Crystal record: Pt2Cu3Al3 (P-6m2)

Pt2Cu3Al3 was built from Ir2Cu3Al3 (P-6m2; itself made from IrAl3 by substitution) by replacing Ir by Pt.

PBE: plane-wave DFT (VASP), gave the structure
SevenNet-l3i5: machine-learned potential, relaxed for itself
PBEsol: plane-wave DFT (GPAW), relaxed for itself

Computing times, on virtual CPUs of a shared server
Method | k-points | One run
PBE (VASP) | 11×11×5 | not given
PBEsol (GPAW) | 11×11×5 | 2.1 min on 2 CPUs
r2SCAN (VASP) | 11×11×5 | not given
SevenNet-l3i5 | n/a | under 1 s on 1 CPU
One run is the wall time to compute the 8-atom cell from scratch, at fixed geometry with those k-points, plus any analysis of its bands, orbitals and charges, which differs between methods.

A machine-learned potential finds that this structure, once disturbed, distorts and gains at least 46 meV per atom. The density of states is a broadened average over interpolated bands, and can be 20% or more from the value at the Fermi level itself.

The crystal is hexagonal (P-6m2). Its primitive cell in POSCAR format:
Pt2Cu3Al3
1.0
4.2313 0 0
-2.1157 3.6644 0
0 0 7.7996
Al Cu Pt
3 3 2
Direct
0.6667 0.3333 0.5
0.3333 0.6667 0.8261
0.3333 0.6667 0.1739
0.6667 0.3333 0
0 0 0.3349
0 0 0.6651
0 0 0
0.3333 0.6667 0.5

Property | Method and value
Formation energy (eV/atom) | PBE gives −0.466, SevenNet-l3i5 gives −0.525, PBEsol gives −0.444
Volume per atom (Å³) | PBE gives 15.12, SevenNet-l3i5 gives 15.06, PBEsol gives 14.67
Density of states at E_F (states/eV per atom) | PBE gives 0.45, PBEsol gives 0.44

It has no band gap in PBE.

At 0 K, SevenNet-l3i5 finds it unstable, with imaginary vibration at the zone centre (down to 57i cm⁻¹).